Magnetic moments of Mg2MnAs2O8 (P21/c)

The starting structure is that of Mg3P2O8 (P21/c), with the Mg on one of its sites replaced by Mn, and P replaced by As.

VASP relaxed the atoms and the lattice in PBE+U, with PBE PAW potentials (O, Mg, Mn_pv, As), a 520 eV cutoff, Gaussian smearing of 0.05 eV, U = 3.9 eV on Mn d and 5×3×3 k-points along the computed cell's own vectors. r2SCAN was run once at that geometry, with no U, from the same starting spins. The spins are collinear and spin–orbit coupling is left out, so no moment has an orbital part. An atom's moment is the part within a sphere round it, so the atoms' moments needn't add up to the cell's. In a test, such moments on V to Ni lay typically 0.2 to 0.4 μB from measured ordered moments. In a test, a search of spin orders like the one below ended with antiparallel spins for three in four known antiferromagnets, and with parallel ones for seven in eight ferromagnets.

Computing times, on virtual CPUs of a shared server
Method | k-points | Work | Runs | Total CPU time
PBE+U (VASP) | 5×3×3 | 1 cell of 26 atoms, relaxed | 5 | 2.2 h
r2SCAN (VASP) | 5×3×3 | 1 cell of 26 atoms, fixed geometry | 1 | 57 min
A total includes any relaxation, mostly from another method's geometry, and further runs for band edges, spin states, other properties or references, whose cells and meshes can differ.

The PBE+U formation energy is against the pure elements, each relaxed by the same method but with no U on Mn. It includes the fitted corrections of Wang et al. (2021) that the Materials Project uses: −0.687 eV for each O and −1.668 eV for each Mn. In a test on known compounds, such values lay typically 0.05 eV per atom from measured enthalpies, and over 0.18 in one case of ten. It doesn't show whether the crystal is stable against other compounds.

The crystal is monoclinic (P21/c). Its 26-atom cell in extended XYZ format, in Å:
26
Lattice="5.384 0 0.0677 0 8.6732 0 -4.7208 0 7.9665" pbc="T T T"
O 3.042 4.937 1.138
O -0.018 0.601 2.913
O -2.379 3.736 6.896
O 0.682 8.073 5.121
O 2.418 7.581 1.944
O 0.606 3.244 2.107
O -1.754 1.093 6.09
O 0.057 5.429 5.927
O -0.685 6.11 2.969
O 3.708 1.773 1.082
O -0.393 7.323 7.666
O -1.305 2.987 4.351
O 1.056 1.35 0.368
O 1.968 5.687 3.683
O -3.045 6.9 6.952
O 1.348 2.563 5.065
Mg 0.777 7.452 3.19
Mg 2.247 3.115 0.861
Mg -0.114 1.221 4.844
Mg -1.583 5.558 7.174
Mn 0.332 4.337 4.017
Mn 2.692 0 0.034
As 0.74 6.946 6.422
As -2.437 2.61 5.595
As -0.076 1.727 1.612
As 3.1 6.064 2.439

Spin moments in μB, in the same order of atoms:
PBE+U: 0.00 0.00 0.00 0.00 0.00 0.00 0.00 0.00 0.01 −0.01 −0.01 0.01 −0.01 0.01 −0.01 0.01 0.00 0.00 0.00 0.00 4.64 −4.64 −0.01 0.01 −0.01 0.01
r2SCAN: 0.00 0.00 0.00 0.00 −0.01 0.01 −0.01 0.01 0.02 −0.02 −0.02 0.02 −0.02 0.02 −0.02 0.02 0.00 0.00 0.00 0.00 4.57 −4.57 −0.01 0.01 −0.01 0.01

Net spin moment of the 26-atom cell: PBE+U gives 0.00 μB, r2SCAN gives 0.00 μB
Formation energy: PBE+U gives −2.299 eV/atom
Volume: PBE+U gives 14.41 Å³ per atom

In PBE+U the state given has antiparallel spins that cancel, and a gap at the computed k-points. Its spins started with sizes of 5 μB on Mn. The crystal was first relaxed from a start with parallel spins, and one other pattern of signs was then tried at that geometry. That lay 3 meV per atom of Mn below the first state, so it was relaxed in its turn and is the one given. The first had parallel spins, with a net moment of 10.00 μB for this cell. So small a difference leaves the true order open. The relaxation kept the symmetry of the atoms and their starting spins. Any distortions of under 0.02 Å were then averaged out.